Relaxed structures: Al7P2As5

The amount of Ge in Al7P2As5 was varied, by putting it in place of one Al atom (site 5 of 7) in cells of 42 and 14 atoms. In each cell the atoms and the lattice relaxed.

Ge substituting for Al (site 5 of 7) in Al7P2As5 (R3m), 4.76% Ge, relaxed in PBE (VASP):
42
Lattice="0.0004 6.9581 0.0026 -6.0278 3.4794 0.0014 0.0007 2.3285 22.9013" pbc="T T T"
Al -2.009 3.482 0.059
Al -4.018 6.961 0.066
Al 0 6.961 0.06
P -0.001 2.321 0.798
P -2.008 5.801 0.8
P -4.018 9.281 0.8
Al 0 2.32 3.186
Al -2.008 5.799 3.187
Al -4.018 9.279 3.186
As -4.018 4.639 4.032
As -6.027 8.119 4.035
As -2.009 8.119 4.035
Al -4.018 4.642 6.51
Al 0.001 4.644 6.512
Al -2.009 8.123 6.513
As -2.009 3.484 7.357
As -4.018 6.961 7.356
As 0.001 6.963 7.358
Al -1.995 3.485 9.835
Al -4.018 6.941 9.834
Al -0.013 6.964 9.837
As -4.018 9.275 10.643
As -6.026 5.797 10.692
As -2.01 5.797 10.692
Al -6.022 5.798 13.172
Al -2.014 5.798 13.172
Ge -4.018 9.282 13.196
P -0.068 4.605 13.924
P -4.018 4.719 13.938
P -1.94 8.084 13.926
Al -0.008 4.643 16.309
Al -4.018 4.659 16.318
Al -1.999 8.122 16.31
As -2.014 3.485 17.156
As -4.018 6.978 17.158
As -6.021 10.443 17.159
Al -2.011 3.488 19.638
Al -4.018 6.973 19.639
Al -6.025 10.446 19.64
As 0.001 2.33 20.478
As -2.009 5.809 20.479
As -4.018 9.288 20.489

Ge substituting for Al (site 5 of 7) in Al7P2As5 (R3m), 14.3% Ge, spin-polarized, relaxed in PBE (VASP):
14
Lattice="2.0265 -3.5104 0 4.0533 -0.0002 -0.0001 -2.0261 -1.1696 22.6288" pbc="T T T"
Al 2.026 -3.51 0.057
P 2.027 -1.17 0.775
Al 2.027 -1.17 3.16
As 4.053 -2.34 3.992
Al 4.053 -2.34 6.466
As 2.027 -3.51 7.301
Al 2.027 -3.51 9.775
As 2.027 -1.17 10.58
Ge 2.027 -1.17 13.083
P 0 -2.34 13.684
Al 0 -2.34 16.08
As 2.027 -3.51 16.893
Al 2.027 -3.51 19.382
As 2.027 -1.17 20.202
